Relaxed structures: Zr3PtNiAuZn3

One point defect at a time was put into Zr3PtNiAuZn3: Au-on-Zn antisite; Au-on-Zr antisite. The perfect cell has 27 atoms. Its lattice was held, and the atoms relaxed.

Zr3PtNiAuZn3 (P3), relaxed in r2SCAN:
{"group": "P3", "cell": {"a": 7.137, "c": 3.462}, "sites": [["Au", "1c", "2/3", "1/3", 0.9997], ["Ni", "1a", 0, 0, 0.5002], ["Pt", "1b", "1/3", "2/3", 0.5002], ["Zn", "3d", 0.388, 0.0632, 0.4998], ["Zr", "3d", 0.069, 0.7457, 0.0001]]}

Zr3PtNiAuZn3 (P3), relaxed in PBEsol:
{"group": "P3", "cell": {"a": 7.107, "c": 3.414}, "sites": [["Au", "1c", "2/3", "1/3", 0.9997], ["Ni", "1a", 0, 0, 0.5001], ["Pt", "1b", "1/3", "2/3", 0.5002], ["Zn", "3d", 0.3866, 0.0613, 0.4999], ["Zr", "3d", 0.0667, 0.7434, 0.0001]]}

A neutral Au-on-Zn antisite in Zr3PtNiAuZn3 (P3), 27-atom cell, relaxed in r2SCAN:
27
Lattice="-3.5687 6.1811 3.4623 -3.5687 -6.1811 3.4623 7.1374 0 3.4623" pbc="T T T"
Zn 2.56 0.401 1.735
Zn -0.935 -2.399 1.765
Ni 0.013 -0.002 1.776
Zn -1.589 1.989 1.782
Zr -2.908 -4.184 3.477
Zr 1.41 -1.584 3.474
Zr 5.104 -0.472 3.472
Zr -2.084 -0.403 3.459
Zr 0.715 2.015 3.453
Au 3.624 1.965 3.53
Zr -2.184 4.638 3.469
Zn -4.641 0.396 5.143
Zn -1.594 2.037 5.139
Zn 1.944 -4.187 5.197
Au -0.918 -2.345 5.179
Pt 3.567 -2.075 5.225
Pt -3.674 -2.036 5.185
Ni 0.026 0.106 5.16
Zn 2.534 0.37 5.241
Zn 2.637 3.771 5.176
Pt 0.014 4.137 5.171
Zr 1.365 -1.606 6.909
Zr -2.048 -0.429 6.921
Au -3.531 1.98 6.851
Zr 0.636 2.013 6.919
Au 3.548 2.09 6.927
Ni -0.021 -0.006 8.642

A neutral Au-on-Zn antisite in Zr3PtNiAuZn3 (P3), 27-atom cell, relaxed in PBEsol:
27
Lattice="-3.5537 6.1551 3.4141 -3.5537 -6.1551 3.4141 7.1073 0 3.4141" pbc="T T T"
Zn -0.941 -2.374 1.743
Ni 0.016 0 1.748
Zn 2.552 0.392 1.706
Zn -1.57 1.984 1.763
Zr -2.883 -4.17 3.428
Zr 1.402 -1.587 3.424
Zr 5.07 -0.457 3.426
Zr -2.083 -0.387 3.413
Zr 0.729 2.004 3.404
Zr -2.184 4.607 3.42
Au 3.606 1.959 3.488
Zn 1.94 -4.166 5.124
Au -0.918 -2.341 5.105
Pt -3.648 -2.03 5.115
Ni 0.023 0.095 5.091
Zn -4.625 0.38 5.067
Zn -1.573 2.029 5.062
Zn 2.616 3.767 5.104
Pt 0.013 4.12 5.091
Pt 3.549 -2.066 5.158
Zn 2.518 0.358 5.176
Au -3.516 1.977 6.745
Zr 1.35 -1.614 6.815
Zr -2.045 -0.413 6.82
Zr 0.646 2.008 6.824
Au 3.53 2.085 6.834
Ni -0.022 -0.005 8.522

A neutral Au-on-Zr antisite in Zr3PtNiAuZn3 (P3), 27-atom cell, relaxed in r2SCAN:
27
Lattice="-3.5687 6.1811 3.4623 -3.5687 -6.1811 3.4623 7.1374 0 3.4623" pbc="T T T"
Ni 0.042 0.001 1.587
Zn 2.545 0.355 1.714
Zn -1.672 1.985 1.675
Zn -0.971 -2.325 1.848
Zr 0.588 1.917 3.436
Zr -2.859 -4.197 3.462
Zr 1.41 -1.579 3.468
Zr 5.014 -0.438 3.46
Au -1.846 -0.24 3.476
Au -3.594 2.056 3.506
Zr -2.181 4.59 3.467
Zn -0.982 -2.317 5.058
Zn 1.973 -4.188 5.221
Pt -3.6 -2.103 5.192
Pt 3.553 -2.048 5.243
Zn -4.571 0.365 5.217
Zn 2.559 0.422 5.189
Zn -1.619 1.971 5.222
Zn 2.637 3.742 5.198
Pt 0.014 4.096 5.161
Ni 0.069 0.009 5.309
Au -0.06 -4.092 6.849
Zr 1.397 -1.557 6.926
Zr -2.063 -0.464 6.912
Au -3.541 2.045 6.94
Zr 0.638 2.023 6.954
Ni -0.02 -0.029 8.684

A neutral Au-on-Zr antisite in Zr3PtNiAuZn3 (P3), 27-atom cell, relaxed in PBEsol:
27
Lattice="-3.5537 6.1551 3.4141 -3.5537 -6.1551 3.4141 7.1073 0 3.4141" pbc="T T T"
Ni 0.039 -0.004 1.582
Zn 2.534 0.338 1.685
Zn -1.659 1.974 1.651
Zn -0.964 -2.31 1.837
Zr -2.826 -4.2 3.417
Zr 1.42 -1.589 3.425
Zr 4.979 -0.442 3.418
Au -1.879 -0.234 3.438
Zr 0.601 1.901 3.384
Zr -2.188 4.567 3.412
Au -3.582 2.062 3.463
Zn -0.981 -2.303 4.981
Pt -3.588 -2.094 5.106
Zn -4.553 0.355 5.135
Zn 2.552 0.417 5.131
Zn -1.598 1.972 5.143
Zn 2.614 3.735 5.117
Pt 0.015 4.08 5.058
Zn 1.982 -4.167 5.155
Pt 3.546 -2.035 5.218
Ni 0.071 0.016 5.229
Au -0.061 -4.082 6.747
Zr 1.369 -1.562 6.831
Zr -2.061 -0.445 6.799
Au -3.518 2.033 6.846
Zr 0.646 2.041 6.86
Ni -0.02 -0.026 8.551
